Monoclinic Ca2SnN2 from first principles

This crystal was modelled from Ca2FeN2 (C2/m) by replacing Fe by Sn.

How was it computed?
Structure relaxed by PBEsol in our DFT code. Relaxed separately: the hybrid HSE06 (our DFT code) and the machine-learned potential PET-OMat-S.

Computing times, on virtual CPUs of a shared AMD EPYC server
Method | k-points | One run
PBEsol (our DFT code) | 8×8×6 | 1.8 min on 1 CPU
r2SCAN (our DFT code) | 8×8×6 | 69 s on 1 CPU
MS0 (VASP) | 8×8×6 | not given
HSE06 (our DFT code) | 8×8×6 | 56 s on 8 CPUs
PET-OMat-S | n/a | under 1 s on 1 CPU
One run is the wall time to compute the 10-atom cell from scratch, at fixed geometry with those k-points, plus any analysis of its bands, orbitals and charges, which differs between methods.

A machine-learned potential finds that this structure, once disturbed, distorts and gains at least 32 meV per atom. HSE06 tends to make a metal's bands too wide and its moments too large, so a GGA is often nearer to measurement. The density of states is a broadened average over interpolated bands, and can be 20% or more from the value at the Fermi level itself.

Where are the atoms?
{"space_group": "C2/m (No. 12)", "abc_angstrom": [10.637, 4.946, 6.672], "angles": [90, 110.97, 90], "sites": [["N", "4i", 0.1714, 0, 0.0927], ["N", "4i", 0.4966, 0, 0.2766], ["Ca", "4i", 0.0067, 0, 0.2433], ["Ca", "4i", 0.6656, 0, 0.0825], ["Sn", "4i", 0.3326, 0, 0.4084]]}

What is known of its stability?
At 0 K, PBEsol finds it unstable, with imaginary vibration at the zone centre (down to 95i cm⁻¹).

What does the calculation predict?
Property | PBEsol | HSE06 | PET-OMat-S
Formation energy (eV/atom) | −0.649 | −0.469 | −0.565
Volume per atom (Å³) | 16.39 | 16.59 | 17.25
Bulk modulus (GPa) | 80 | 83 | 68
Density of states at E_F (states/eV per atom) | 0.15 | 0.07 | n/a
Shear modulus (GPa) | 53 | 55 | 43
Debye temperature from elasticity (K) | 439 | 452 | 402
Highest phonon at Γ (cm⁻¹) | 517 | 552 | 478

It has no band gap in PBEsol. It has none in HSE06 either. Local-orbital PBEsol in the program SIESTA disagrees on the formation energy, giving −0.883 eV/atom.